Computed properties of Ti3TaCN (Amm2)

Ti3TaCN was built from Ti3MoCN (Amm2; itself made from Ti2N by substitution) by replacing Mo by Ta.

Method
Our DFT code relaxed the cell in PBEsol, with our DFT code's soft PAW datasets, plane waves to 420 eV, Gaussian smearing of 0.1 eV. That geometry also served for the hybrid HSE06 (our DFT code). A copy was also relaxed with the machine-learned potential MACE-MPA-0.

Computing times, on virtual CPUs of a shared AMD EPYC server
Method | k-points | One run
PBEsol (our DFT code) | 12×8×8 | 57 s on 1 CPU
r2SCAN (VASP) | 12×8×8 | not given
HSE06 (our DFT code) | 10×7×7 | 78 s on 4 CPUs
MACE-MPA-0 | n/a | under 1 s on 1 CPU
PBEsol+DMFT (w2dynamics) | 14×8×8 | not given
One run is the wall time to compute the 6-atom cell from scratch, at fixed geometry with those k-points, plus any analysis of its bands, orbitals and charges, which differs between methods. DMFT's k-points and times are for primitive cells, which can have fewer atoms, and one run covers its bands and all the iterations of its loop.

The formation energy's elemental references include diamond-cubic C. HSE06 tends to make a metal's bands too wide and its moments too large, so a GGA is often nearer to measurement. The density of states is a broadened average over interpolated bands, and can be 20% or more from the value at the Fermi level itself.

Properties
Method | Formation energy (eV/atom) | Volume per atom (Å³) | Bulk modulus (GPa) | Density of states at E_F (states/eV per atom)
PBEsol | −1.054 | 12.68 | n/a | 0.44
HSE06 | n/a | n/a | n/a | 0.33
MACE-MPA-0 | −0.964 | 13.00 | 222 | n/a

It has no band gap in PBEsol, and the states at the Fermi level are mainly Ti d. It has none in HSE06 either. Dynamical mean-field theory (PBEsol+DMFT in w2dynamics; U = 4.6 eV and J = 0.57 eV on Ti d; a static U of 6 eV on N p) describes the paramagnet at 600 K. Such results depend on U and J, and some true Mott insulators stay metals. The paramagnet is a Fermi liquid. It has a mass enhancement of 1.1 and no large unscreened d moment.

Stability
At 0 K, MACE-MPA-0 finds no imaginary vibration in a supercell of 48 atoms.

Structure
The crystal is orthorhombic (Amm2). Its primitive cell in POSCAR format:
Ti3TaCN
1.0
3.0632 0 0
0 3.4989 3.5488
0 -3.4989 3.5488
C N Ti Ta
1 1 3 1
Direct
0.5 0.4936 0.4936
0 0.0052 0.0052
0.5 0.7999 0.2008
0.5 0.2008 0.7999
0 0.2948 0.2948
0 0.7057 0.7057